Computed properties of Ta6InSi (Pm-3)

This crystal was modelled from Ta6InSn (Pm-3; itself made from Nb3Sn by substitution) by replacing Sn by Pb, then replacing Pb by Si.

Structure relaxed by PBE in the program Quantum ESPRESSO. Relaxed separately: the machine-learned potential MACE-MPA-0.

Computing times, on virtual CPUs of a shared server
Method | k-points | One run
PBE (Quantum ESPRESSO) | 7×7×7 | 2 min on 4 CPUs
revTPSS (VASP) | 7×7×7 | not given
MACE-MPA-0 | n/a | under 1 s on 1 CPU
One run is the wall time to compute the 8-atom cell from scratch, at fixed geometry with those k-points, plus any analysis of its bands, orbitals and charges, which differs between methods.

The density of states is a broadened average over interpolated bands, and can be 20% or more from the value at the Fermi level itself.

{"space_group": "Pm-3 (No. 200)", "abc_angstrom": [5.23, 5.23, 5.23], "angles": [90, 90, 90], "sites": [["In", "1b", 0.5, 0.5, 0.5], ["Si", "1a", 0, 0, 0], ["Ta", "6f", 0, 0.5, 0.2449]]}

Method | Formation energy (eV/atom) | Volume per atom (Å³) | Bulk modulus (GPa) | Density of states at E_F (states/eV per atom)
PBE | −0.024 | 17.88 | n/a | 1.33
MACE-MPA-0 | −0.059 | 17.19 | 151 | n/a

It has no band gap in PBE, and the states at the Fermi level are mainly Ta d.

At 0 K, MACE-MPA-0 finds no imaginary vibration in a supercell of 64 atoms.